Relaxed structures: TiB2

In TiB2, one Ti atom in 8 was replaced by Ge, As or Sr. All runs used one cell of 24 atoms, in which the atoms and the lattice relaxed.

Ge substituting for Ti in TiB2 (P6/mmm), 1 in 8, relaxed in r2SCAN:
{"group": "P6/mmm", "cell": {"a": 6.027, "c": 6.626}, "sites": [["B", "4h", "1/3", "2/3", 0.2506], ["B", "12o", 0.1674, 0.3348, 0.2578], ["Ge", "1a", 0, 0, 0], ["Ti", "1b", 0, 0, 0.5], ["Ti", "3f", 0, 0.5, 0], ["Ti", "3g", 0, 0.5, 0.5]]}

Ge substituting for Ti in TiB2 (P6/mmm), 1 in 8, relaxed in PBEsol:
{"group": "P6/mmm", "cell": {"a": 6.018, "c": 6.532}, "sites": [["B", "4h", "1/3", "2/3", 0.2502], ["B", "12o", 0.1674, 0.3347, 0.2574], ["Ge", "1a", 0, 0, 0], ["Ti", "1b", 0, 0, 0.5], ["Ti", "3f", 0, 0.5, 0], ["Ti", "3g", 0, 0.5, 0.5]]}

Ge substituting for Ti in TiB2 (P6/mmm), 1 in 8, relaxed in r2SCAN+rVV10:
{"group": "P6/mmm", "cell": {"a": 6.021, "c": 6.609}, "sites": [["B", "4h", "1/3", "2/3", 0.2505], ["B", "12o", 0.1673, 0.3347, 0.2577], ["Ge", "1a", 0, 0, 0], ["Ti", "1b", 0, 0, 0.5], ["Ti", "3f", 0, 0.5, 0], ["Ti", "3g", 0, 0.5, 0.5]]}

Ge substituting for Ti in TiB2 (P6/mmm), 1 in 8, relaxed in HSE06:
{"group": "P6/mmm", "cell": {"a": 6.005, "c": 6.581}, "sites": [["B", "4h", "1/3", "2/3", 0.251], ["B", "12o", 0.1674, 0.3349, 0.2582], ["Ge", "1a", 0, 0, 0], ["Ti", "1b", 0, 0, 0.5], ["Ti", "3f", 0, 0.5, 0], ["Ti", "3g", 0, 0.5, 0.5]]}

As substituting for Ti in TiB2 (P6/mmm), 1 in 8, relaxed in r2SCAN:
{"group": "P6/mmm", "cell": {"a": 6.075, "c": 6.572}, "sites": [["As", "1a", 0, 0, 0], ["B", "4h", "1/3", "2/3", 0.2512], ["B", "12o", 0.1679, 0.3359, 0.2559], ["Ti", "1b", 0, 0, 0.5], ["Ti", "3f", 0, 0.5, 0], ["Ti", "3g", 0, 0.5, 0.5]]}

As substituting for Ti in TiB2 (P6/mmm), 1 in 8, relaxed in PBEsol:
{"group": "P6/mmm", "cell": {"a": 6.06, "c": 6.492}, "sites": [["As", "1a", 0, 0, 0], ["B", "4h", "1/3", "2/3", 0.2511], ["B", "12o", 0.168, 0.3359, 0.256], ["Ti", "1b", 0, 0, 0.5], ["Ti", "3f", 0, 0.5, 0], ["Ti", "3g", 0, 0.5, 0.5]]}

As substituting for Ti in TiB2 (P6/mmm), 1 in 8, relaxed in r2SCAN+rVV10:
{"group": "P6/mmm", "cell": {"a": 6.069, "c": 6.559}, "sites": [["As", "1a", 0, 0, 0], ["B", "4h", "1/3", "2/3", 0.2512], ["B", "12o", 0.1679, 0.3358, 0.2559], ["Ti", "1b", 0, 0, 0.5], ["Ti", "3f", 0, 0.5, 0], ["Ti", "3g", 0, 0.5, 0.5]]}

As substituting for Ti in TiB2 (P6/mmm), 1 in 8, relaxed in HSE06:
{"group": "P6/mmm", "cell": {"a": 6.058, "c": 6.517}, "sites": [["As", "1a", 0, 0, 0], ["B", "4h", "1/3", "2/3", 0.2516], ["B", "12o", 0.168, 0.336, 0.2556], ["Ti", "1b", 0, 0, 0.5], ["Ti", "3f", 0, 0.5, 0], ["Ti", "3g", 0, 0.5, 0.5]]}

Sr substituting for Ti in TiB2 (P6/mmm), 1 in 8, relaxed in r2SCAN:
{"group": "P6/mmm", "cell": {"a": 6.135, "c": 6.747}, "sites": [["B", "4h", "1/3", "2/3", 0.2587], ["B", "12o", 0.1699, 0.3398, 0.2652], ["Sr", "1a", 0, 0, 0], ["Ti", "1b", 0, 0, 0.5], ["Ti", "3f", 0, 0.5, 0], ["Ti", "3g", 0, 0.5, 0.5]]}

Sr substituting for Ti in TiB2 (P6/mmm), 1 in 8, relaxed in PBEsol:
{"group": "P6/mmm", "cell": {"a": 6.115, "c": 6.657}, "sites": [["B", "4h", "1/3", "2/3", 0.2576], ["B", "12o", 0.1697, 0.3395, 0.2648], ["Sr", "1a", 0, 0, 0], ["Ti", "1b", 0, 0, 0.5], ["Ti", "3f", 0, 0.5, 0], ["Ti", "3g", 0, 0.5, 0.5]]}

Sr substituting for Ti in TiB2 (P6/mmm), 1 in 8, relaxed in r2SCAN+rVV10:
{"group": "P6/mmm", "cell": {"a": 6.13, "c": 6.732}, "sites": [["B", "4h", "1/3", "2/3", 0.2585], ["B", "12o", 0.1699, 0.3397, 0.2651], ["Sr", "1a", 0, 0, 0], ["Ti", "1b", 0, 0, 0.5], ["Ti", "3f", 0, 0.5, 0], ["Ti", "3g", 0, 0.5, 0.5]]}

Sr substituting for Ti in TiB2 (P6/mmm), 1 in 8, relaxed in HSE06:
{"group": "P6/mmm", "cell": {"a": 6.117, "c": 6.682}, "sites": [["B", "4h", "1/3", "2/3", 0.2585], ["B", "12o", 0.1699, 0.3397, 0.2644], ["Sr", "1a", 0, 0, 0], ["Ti", "1b", 0, 0, 0.5], ["Ti", "3f", 0, 0.5, 0], ["Ti", "3g", 0, 0.5, 0.5]]}
